Crystal record: ScGa2In3N6 (C2/m)

ScGa2In3N6 was modelled from ScInN2 (R-3m; itself made from ScN by substitution) by replacing 66.7% of the Sc by Ga in an ordered pattern.

Structure relaxed by PBEsol in the program VASP. Also run on that structure: LAK (VASP). Relaxed separately: the machine-learned potential PET-OMAD-S+D3(BJ).

Computing times, on virtual CPUs of a shared Intel Xeon server
Method | k-points | One run
PBEsol (VASP) | 5×5×5 | 3.9 min on 1 CPU
LAK (VASP) | 5×5×5 | 6.5 min on 2 CPUs
PET-OMAD-S+D3(BJ) | n/a | under 1 s on 1 CPU
One run is the wall time to compute the 12-atom cell from scratch, at fixed geometry with those k-points, plus any analysis of its bands, orbitals and charges, which differs between methods.

Property | Method and value
Band gap (eV) | PBEsol gives 1.08, LAK gives 1.87
Formation energy (eV/atom) | PBEsol gives −0.286, PET-OMAD-S+D3(BJ) gives −0.393
Volume per atom (Å³) | PBEsol gives 11.33, PET-OMAD-S+D3(BJ) gives 11.07
Mean static permittivity | PBEsol gives 54.7
Bulk modulus (GPa) | PBEsol gives 196, PET-OMAD-S+D3(BJ) gives 208
Harmonic-mean electron mass (m_e) | PBEsol gives 0.142
Harmonic-mean hole mass (m_e) | PBEsol gives 0.60
Long-wavelength refractive index | PBEsol gives 3.12

In PBEsol the gap is indirect; the valence edge is mainly N p; the conduction edge is mainly N s, Ga s and In s.

At 0 K, PBEsol finds no imaginary vibration at the zone centre. Its PBEsol energy of mixing from ScInN2 and GaInN2 in the R-3m structure is +9 meV/atom.

The crystal is monoclinic, C2/m (No. 12), with a = 5.484 Å, b = 9.538 Å, c = 5.501 Å, β = 109.1°. Its sites are N 8j (0.250, 0.328, 0.270), 4i (0.265, 0, 0.264); Sc 2c (0, 0, 1/2); Ga 4h (0, 0.332, 1/2); In 4g (0, 0.168, 0), 2b (0, 1/2, 0). Sc has 6 N at 2.24 Å; In has 6 N at 2.24 to 2.33 Å; Ga has 6 N at 2.15 to 2.19 Å.